Computed properties of Cs2SnF2Br4 (C2/m)

The starting structure is a calculated one from the Alexandria database (agm004565066).

How was it computed?
HSE06: hybrid DFT (VASP), gave the structure
r2SCAN: meta-GGA DFT (VASP), relaxed for itself
SevenNet-0+D3(BJ): machine-learned potential, relaxed for itself

Computing times, on virtual CPUs of a shared Intel Xeon server
Method | k-points | One run
HSE06 (VASP) | 2×2×2 | 4.1 min on 4 CPUs
r2SCAN (VASP) | 4×4×4 | 4.6 min on 6 CPUs
LAK (VASP) | 4×4×4 | 9.4 min on 4 CPUs
SCAN+rVV10 (VASP) | 4×4×4 | 7.8 min on 8 CPUs
B3PW91 (VASP) | 2×2×2 | 2 min on 8 CPUs
HSE06+BSE (VASP) | 4×4×4 | 44 min on 16 CPUs
SevenNet-0+D3(BJ) | n/a | under 1 s on 1 CPU
One run is the wall time to compute the 9-atom cell from scratch, at fixed geometry with those k-points, plus any analysis of its bands, orbitals and charges, which differs between methods. Semilocal runs correct the energies, forces and stresses of HSE06 (VASP) for a coarse k-mesh, and a single run's time leaves them out. The time of a method with +BSE in its name includes its semilocal bands and screening, but not the run whose gap it borrows.

A machine-learned potential finds that this structure, once disturbed, distorts and gains at least 7 meV per atom. The formation energy's elemental references include the Br2 molecule. The HSE06 k-mesh is coarse, which can put its gap about 0.05 eV off.

Where are the atoms?
The crystal is monoclinic (C2/m). Its primitive cell in extended XYZ format, in Å:
9
Lattice="6.6491 -3.8688 -0.1428 6.6491 3.8688 -0.1428 -4.4811 0 6.2943" pbc="T T T"
F 1.311 0 1.502
F 7.506 0 4.507
Br 3.507 -2.032 4.885
Br 5.31 2.032 1.123
Br 5.31 -2.032 1.123
Br 3.507 2.032 4.885
Sn 0 0 0
Cs 0.175 0 4.338
Cs 8.642 0 1.671

Sn has 4 Br at 2.60 and 2 F at 1.99 Å.

What is known of its stability?
At 0 K, SevenNet-0+D3(BJ) finds it unstable, with imaginary vibration at the zone centre (down to 27i cm⁻¹).

What does the calculation predict?
Property | Method and value
Band gap (eV) | HSE06 gives 3.76, r2SCAN gives 2.85
Formation energy (eV/atom) | HSE06 gives −1.879, r2SCAN gives −2.017, SevenNet-0+D3(BJ) gives −1.915
Volume per atom (Å³) | HSE06 gives 35.43, r2SCAN gives 33.73, SevenNet-0+D3(BJ) gives 32.83
Harmonic-mean electron mass (m_e) | r2SCAN gives 0.682

In HSE06 the gap is direct; the valence edge is mainly Br p; the conduction edge is mainly Sn s and Br p. Local-orbital vdW-DF-cx in the program SIESTA disagrees on the band gap, giving 1.84 eV. Excitons were added by the Bethe-Salpeter equation (HSE06+BSE, in VASP), on r2SCAN bands moved rigidly to the gap of HSE06. In tests, such excitons' binding energies lay 10 to 90% above those of published calculations. The ions are held still. In a polar crystal their screening weakens the real binding, at times severalfold if it is well under 1 eV. HSE06's gap is often 1 to 3 eV too narrow in a wide-gap crystal, and about 1 eV in a thin film, which puts the excitons too low by as much, and an index up to 15% too high. In HSE06+BSE, the lowest direct exciton's binding energy is 1.68 eV and the lowest bright exciton's energy is 2.61 eV. The binding energy counts from the smallest direct gap, and that exciton is dark or weak.